Relaxed structures: In2Ge2O7

A uniaxial stress strained In2Ge2O7 along [001]. Positive strain is tensile. The atoms and the rest of the lattice relaxed, so that the only stress is the imposed one.

In2Ge2O7 (C2/m), -0.5% uniaxial strain along [001], relaxed in PBEsol (VASP):
{"group": "C2/m", "cell": {"a": 6.668, "b": 8.888, "c": 4.936, "beta": 102.06}, "sites": [["Ge", "4i", 0.2362, 0, 0.4059], ["In", "4g", 0, 0.3069, 0], ["O", "2c", 0, 0, 0.5], ["O", "4i", 0.0874, 0.5, 0.2729], ["O", "8j", 0.2404, 0.1665, 0.212]]}

In2Ge2O7 (C2/m), -1% uniaxial strain along [001], relaxed in PBEsol (VASP):
{"group": "C2/m", "cell": {"a": 6.676, "b": 8.908, "c": 4.911, "beta": 102.05}, "sites": [["Ge", "4i", 0.2359, 0, 0.4056], ["In", "4g", 0, 0.3068, 0], ["O", "2c", 0, 0, 0.5], ["O", "4i", 0.0875, 0.5, 0.2724], ["O", "8j", 0.2403, 0.1664, 0.2119]]}

In2Ge2O7 (C2/m), -1.5% uniaxial strain along [001], relaxed in PBEsol (VASP):
{"group": "C2/m", "cell": {"a": 6.684, "b": 8.928, "c": 4.886, "beta": 102.03}, "sites": [["Ge", "4i", 0.2356, 0, 0.4053], ["In", "4g", 0, 0.3067, 0], ["O", "2c", 0, 0, 0.5], ["O", "4i", 0.0876, 0.5, 0.2718], ["O", "8j", 0.2401, 0.1662, 0.2118]]}

In2Ge2O7 (C2/m), -1.5% uniaxial strain along [001], other dimensions held, relaxed in PBEsol (VASP):
{"group": "C2/m", "cell": {"a": 6.654, "b": 8.869, "c": 4.886, "beta": 101.9}, "sites": [["Ge", "4i", 0.2369, 0, 0.4064], ["In", "4g", 0, 0.306, 0], ["O", "2c", 0, 0, 0.5], ["O", "4i", 0.0869, 0.5, 0.2713], ["O", "8j", 0.2411, 0.1672, 0.2136]]}
